Relaxed structures: SrAg4In8

One point defect at a time was put into SrAg4In8: In vacancy (14-fold site); Ag-on-In antisite (10-fold site). The perfect cell has 26 atoms. Its lattice was held, and the atoms relaxed.

A neutral In vacancy (14-fold site) in SrAg4In8 (C2/m), 26-atom cell, relaxed in r2SCAN:
25
Lattice="5.027 5.0269 -2.9677 -5.027 5.0269 2.9677 5.0271 -5.0269 8.9033" pbc="T T T"
In 4.952 2.512 0.011
In 0.05 3.506 0.003
In 3.059 5.027 0.042
In 0.05 6.548 0.003
Ag 2.472 2.422 1.461
In 1.981 0 2.907
Sr -4.944 5.027 2.925
In 1.621 5.027 2.906
In 4.95 1.497 2.96
In -0.075 2.515 2.979
Ag -2.555 2.605 4.429
Ag 2.459 -2.417 4.475
Ag 2.459 2.417 4.475
In 3.482 0 5.95
In 6.611 0 5.934
In 5.034 2.83 5.917
In -0.077 3.529 5.927
In 2.822 5.027 5.888
Sr 0.042 0 5.98
Ag 2.513 -2.498 7.413
Ag 7.542 -2.459 7.413
Ag 2.513 2.498 7.413
Ag 7.542 2.459 7.413
In 0.007 2.197 8.885
In 2.327 0 9.061

A neutral In vacancy (14-fold site) in SrAg4In8 (C2/m), 26-atom cell, relaxed in PBEsol:
25
Lattice="4.9854 4.9854 -2.9264 -4.9854 4.9854 2.9264 4.9857 -4.9854 8.7796" pbc="T T T"
In 4.902 2.474 0.012
In 0.059 3.473 -0.022
In 3.073 4.985 0.04
In 0.059 6.497 -0.022
Ag 2.446 2.42 1.447
In 1.942 0 2.853
In 4.904 1.49 2.938
In -0.083 2.511 2.938
Sr -4.917 4.985 2.886
In 1.621 4.985 2.865
Ag 2.433 -2.401 4.412
Ag 2.433 2.401 4.412
Ag -2.54 2.565 4.373
In 4.994 2.848 5.83
In 2.791 4.985 5.809
Sr 0.048 0 5.898
In 3.45 0 5.863
In 6.547 0 5.851
In -0.082 3.495 5.865
Ag 2.496 -2.471 7.311
Ag 7.481 -2.424 7.304
Ag 7.481 2.424 7.304
Ag 2.496 2.471 7.311
In 0.008 2.138 8.757
In 2.325 0 8.971

A neutral Ag-on-In antisite (10-fold site) in SrAg4In8 (C2/m), 26-atom cell, relaxed in r2SCAN:
26
Lattice="5.027 5.0269 -2.9677 -5.027 5.0269 2.9677 5.0271 -5.0269 8.9033" pbc="T T T"
Ag 2.532 2.533 -1.482
Ag 2.532 7.52 -1.482
In 4.947 2.961 0.012
In 0.069 3.495 0.01
Ag 2.812 5.027 0
In 0.069 6.558 0.01
Ag 2.472 2.54 1.485
Ag 7.485 2.514 1.478
Ag 2.472 7.513 1.485
In 2.231 0 2.948
In 1.53 5.027 2.864
In 5.028 1.55 2.952
In -0.079 2.065 2.98
In -1.511 5.027 2.979
Sr 5.023 5.027 2.982
Ag 2.458 2.513 4.445
In 3.501 0 5.936
In 5.03 2.833 5.914
In 0.001 3.477 5.92
In 2.811 5.027 5.927
In 6.593 0 6.048
Ag 2.541 -2.518 7.43
Ag 2.541 2.518 7.43
In 2.259 0 8.931
In 0.003 2.194 8.881
Sr 0.003 0 11.855

A neutral Ag-on-In antisite (10-fold site) in SrAg4In8 (C2/m), 26-atom cell, relaxed in PBEsol:
26
Lattice="4.9854 4.9854 -2.9264 -4.9854 4.9854 2.9264 4.9857 -4.9854 8.7796" pbc="T T T"
Ag 2.509 2.502 -1.46
In 4.901 2.97 0.013
In 0.068 3.461 0.014
Ag 2.774 4.985 0.001
In 0.068 6.51 0.014
Ag -2.476 2.483 1.467
Ag 2.449 2.508 1.465
Ag 7.423 2.49 1.455
Ag 2.449 7.463 1.465
In 1.528 4.985 2.823
In 2.21 0 2.913
In 4.985 1.541 2.907
In -0.084 2.015 2.939
In -1.488 4.985 2.934
Sr 4.983 4.985 2.943
Ag 2.438 2.496 4.382
In 4.99 2.823 5.831
In 0 3.445 5.833
In 2.797 4.985 5.845
In 3.478 0 5.853
In 6.551 0 5.968
Ag 2.517 -2.497 7.324
Ag 2.517 2.497 7.324
In 2.23 0 8.802
In 0.004 2.162 8.758
Sr 0.006 0 11.688
